Computed properties of Mo3FeCo2B3 (Amm2)

This crystal was modelled from NbFeB (P-62m) by replacing Nb by Mo, then replacing 66.7% of the Fe by Co in an ordered pattern.

How was it computed?
We optimised the atoms and lattice with plane-wave PBEsol in GPAW, keeping the symmetry. For comparison we relaxed it with the machine-learned potential MACE-MPA-0.

Computing times, on virtual CPUs of a shared server
Method | k-points | Work | Runs | Total CPU time
PBEsol (GPAW) | 6×6×10 | 4 cells of 9 atoms, relaxed | 39 | 13 h
MACE-MPA-0 | n/a | 4 cells of 9 atoms, relaxed, some with phonons and elastic constants | 171 | 2 min
This crystal was computed as one of a series. A total includes any relaxation, mostly from another method's geometry, and further runs for band edges, spin states, other properties or references, whose cells and meshes can differ.

The density of states is a broadened average over interpolated bands, and can be 20% or more from the value at the Fermi level itself. The spins were started parallel, and another order may lie lower.

Where are the atoms?
The crystal is orthorhombic (Amm2). Its primitive cell in extended XYZ format, in Å:
9
Lattice="2.8852 4.9972 0 -5.7469 -0.0135 0 0 0 3.1668" pbc="T T T"
B -2.865 1.639 0
B -0.01 3.322 0
B 0.02 0.034 1.583
Fe 2.18 3.776 0
Co -1.452 4.982 0
Co -0.706 1.22 0
Mo 1.19 2.061 1.583
Mo 0.518 4.984 1.583
Mo -1.689 2.927 1.583

What does the calculation predict?
Property | PBEsol | MACE-MPA-0
Formation energy (eV/atom) | −0.429 | −0.382
Spin moment per atom (μB) | 0.21 | n/a
Volume per atom (Å³) | 10.09 | 10.17
Bulk modulus (GPa) | n/a | 312
Density of states within 0.4 eV of E_F (states/eV per atom) | 0.75 | n/a

It has no band gap in PBEsol, and the states at the Fermi level are mainly Co d, Mo d and Fe d.

What is known of its stability?
At 0 K, MACE-MPA-0 finds no imaginary vibration in a supercell of 18 atoms.